Relaxed structures: TlHgAsS3

In TlHgAsS3, one Hg atom in 4 was replaced by Ga, Ag or Au. All runs used one cell of 24 atoms, in which the atoms and the lattice relaxed.

TlHgAsS3 (Cmce), relaxed in PBEsol (our DFT code):
{"group": "Cmce", "cell": {"a": 8.152, "b": 9.114, "c": 15.935}, "sites": [["As", "8f", 0, 0.0707, 0.6055], ["Hg", "8e", 0.25, 0.1803, 0.25], ["S", "8f", 0, 0.1371, 0.7408], ["S", "16g", 0.2205, 0.0816, 0.3951], ["Tl", "8f", 0, 0.1637, 0.9525]]}

TlHgAsS3 (Cmce), relaxed in TM (VASP):
{"group": "Cmce", "cell": {"a": 8.061, "b": 9.144, "c": 16.137}, "sites": [["As", "8f", 0, 0.0717, 0.6075], ["Hg", "8e", 0.25, 0.1785, 0.25], ["S", "8f", 0, 0.1283, 0.7422], ["S", "16g", 0.2224, 0.0811, 0.3951], ["Tl", "8f", 0, 0.1628, 0.9519]]}

Ga substituting for Hg in TlHgAsS3 (Cmce), 1 in 4, relaxed in PBEsol (our DFT code) (doubtful):
24
Lattice="4.0386 -4.5123 -0.0254 4.0386 4.5123 -0.0254 -0.0978 0 15.9296" pbc="T T T"
Tl 3.971 3.08 0.911
As 3.988 -0.699 1.616
S 2.202 0.702 1.619
S 5.776 0.701 1.576
S 3.992 -1.267 3.816
Hg 6.034 1.451 3.944
Hg 1.995 1.622 3.97
S 4.037 3.246 4.098
S 1.788 0.702 6.321
S 6.291 0.701 6.313
As 4.041 3.813 6.298
Tl 4.057 -1.432 7.003
Tl 4.022 1.395 8.774
S 6.279 -0.738 9.503
As 3.997 -3.866 9.611
S 1.805 -0.71 9.915
S 3.843 -3.105 11.836
Ga 1.946 -1.789 11.935
Hg 5.985 -1.296 11.909
S 4.088 1.407 12.008
S 2.087 -0.71 13.954
As 3.933 0.647 14.233
S 5.69 -0.738 14.315
Tl 3.909 -3.117 15.069

Ga substituting for Hg in TlHgAsS3 (Cmce), 1 in 4, relaxed in r2SCAN (our DFT code):
24
Lattice="4.1232 -4.5523 -0.0438 4.1232 4.5523 -0.0438 -0.1686 0 16.5395" pbc="T T T"
Tl 4.012 3.116 0.961
S 5.824 0.686 1.694
As 4.052 -0.735 1.756
S 2.275 0.672 1.751
S 4.067 -1.343 3.919
Hg 6.143 1.364 4.069
Hg 2.019 1.555 4.113
S 4.095 3.209 4.263
S 6.461 0.686 6.445
As 4.11 3.818 6.426
S 1.764 0.672 6.475
Tl 4.15 -1.437 7.221
Tl 4.08 1.426 9.14
S 6.463 -0.684 9.857
As 4.057 -3.857 10.086
S 1.77 -0.679 10.385
S 3.831 -3.105 12.303
Hg 6.058 -1.222 12.339
Ga 1.935 -1.795 12.383
S 4.162 1.447 12.419
S 2.101 -0.679 14.38
As 3.936 0.695 14.636
S 5.653 -0.684 14.821
Tl 3.913 -3.126 15.582

Ga substituting for Hg in TlHgAsS3 (Cmce), 1 in 4, relaxed in TM (VASP):
24
Lattice="3.9447 -4.5624 -0.002 3.9447 4.5624 -0.002 -0.0013 0 16.2506" pbc="T T T"
Tl 3.918 3.078 0.843
As 3.912 -0.679 1.745
S 2.142 0.743 1.694
S 5.697 0.731 1.668
S 3.904 -1.14 3.953
Hg 5.917 1.485 4.06
Hg 1.972 1.72 4.062
S 3.985 3.423 4.168
S 1.802 0.743 6.43
As 3.977 3.883 6.376
S 6.136 0.731 6.452
Tl 3.971 -1.484 7.278
Tl 3.971 1.449 8.934
S 6.222 -0.657 9.706
As 4.071 -3.93 9.917
S 1.893 -0.849 10.182
S 3.872 -3.278 12.16
Ga 1.971 -1.974 12.187
Hg 5.916 -1.296 12.185
S 4.015 1.285 12.211
S 2.049 -0.849 14.192
As 3.816 0.633 14.454
S 5.61 -0.657 14.664
Tl 3.916 -3.113 15.438

Ag substituting for Hg in TlHgAsS3 (Cmce), 1 in 4, relaxed in PBEsol (our DFT code):
24
Lattice="4.2677 -4.2751 0.5415 4.2677 4.2751 0.5415 2.1073 0 16.2887" pbc="T T T"
Tl 5.101 2.605 1.715
S 3.308 0.034 2.044
As 5.096 -1.365 2.225
S 6.866 0.041 2.502
Hg 2.661 0.663 4.343
S 4.835 -1.998 4.367
Hg 6.928 0.735 4.884
S 4.754 2.277 4.861
S 2.013 0.034 6.642
As 4.493 2.91 7.003
S 6.991 0.041 7.267
Tl 4.488 -1.67 7.513
Tl 6.048 1.632 10.019
S 3.62 -0.088 10.17
As 6.187 -2.917 10.359
S 8.624 0.018 10.731
S 5.863 -2.168 12.475
Ag 3.714 -0.828 12.487
Hg 7.982 -0.708 13.029
S 5.833 2.107 13.041
S 3.808 -0.088 14.805
As 5.509 1.358 15.158
S 7.34 0.018 15.327
Tl 5.649 -2.643 15.497

Au substituting for Hg in TlHgAsS3 (Cmce), 1 in 4, spin-polarized, relaxed in PBEsol (our DFT code):
24
Lattice="4.0755 -4.4493 0.0203 4.0755 4.4493 0.0203 0.0765 0 16.0952" pbc="T T T"
Tl 4.08 2.989 0.806
As 4.117 -0.72 1.71
S 2.31 0.654 1.695
S 5.892 0.702 1.71
S 4.105 -1.279 3.878
Hg 2.057 1.497 4.034
Hg 6.132 1.512 4.054
S 4.085 3.17 4.21
S 1.804 0.654 6.373
S 6.373 0.702 6.399
As 4.072 3.729 6.378
Tl 4.109 -1.46 7.282
Tl 4.044 1.392 8.981
As 4.15 -3.76 9.772
S 1.809 -0.805 9.823
S 6.389 -0.626 9.776
S 4.079 -3.058 11.911
Hg 6.171 -1.528 12.102
Au 2.095 -1.358 12.082
S 4.186 1.392 12.273
S 2.381 -0.805 14.341
S 5.953 -0.626 14.427
As 4.116 0.689 14.412
Tl 4.221 -3.057 15.203

Au substituting for Hg in TlHgAsS3 (Cmce), 1 in 4, spin-polarized, relaxed in r2SCAN (our DFT code):
24
Lattice="4.1445 -4.4975 0.0166 4.1445 4.4975 0.0166 0.0604 0 16.66" pbc="T T T"
Tl 4.148 3.013 0.883
As 4.177 -0.764 1.834
S 2.384 0.623 1.813
S 5.948 0.656 1.828
S 4.166 -1.376 3.976
Hg 2.087 1.407 4.173
Hg 6.232 1.409 4.19
S 4.153 3.121 4.387
S 1.791 0.623 6.533
As 4.143 3.733 6.529
S 6.516 0.656 6.552
Tl 4.172 -1.485 7.48
Tl 4.11 1.417 9.318
As 4.196 -3.761 10.176
S 1.783 -0.758 10.226
S 6.522 -0.598 10.171
S 4.144 -3.037 12.294
Hg 6.262 -1.443 12.52
Au 2.118 -1.194 12.503
S 4.236 1.46 12.729
S 2.452 -0.758 14.781
As 4.184 0.736 14.847
S 6.002 -0.598 14.869
Tl 4.27 -3.081 15.705

Au substituting for Hg in TlHgAsS3 (Cmce), 1 in 4, spin-polarized, relaxed in TM (VASP):
24
Lattice="3.9958 -4.5042 0.0386 3.9958 4.5042 0.0386 0.1461 0 16.2733" pbc="T T T"
Tl 3.987 3.008 0.804
S 2.254 0.642 1.73
As 4.075 -0.71 1.786
S 5.827 0.742 1.758
S 4.055 -1.184 3.97
Hg 2.034 1.521 4.088
Hg 6.03 1.562 4.126
S 4.009 3.32 4.244
S 1.815 0.642 6.445
As 3.989 3.794 6.428
S 6.233 0.742 6.495
Tl 4.078 -1.496 7.41
Tl 3.95 1.42 9.035
As 4.107 -3.829 9.925
S 1.828 -0.854 9.937
S 6.265 -0.638 9.918
S 4.047 -3.232 12.083
Au 2.107 -1.242 12.224
Hg 6.103 -1.581 12.263
S 4.163 1.272 12.404
S 2.386 -0.854 14.512
S 5.942 -0.638 14.608
As 4.104 0.675 14.562
Tl 4.261 -3.084 15.452
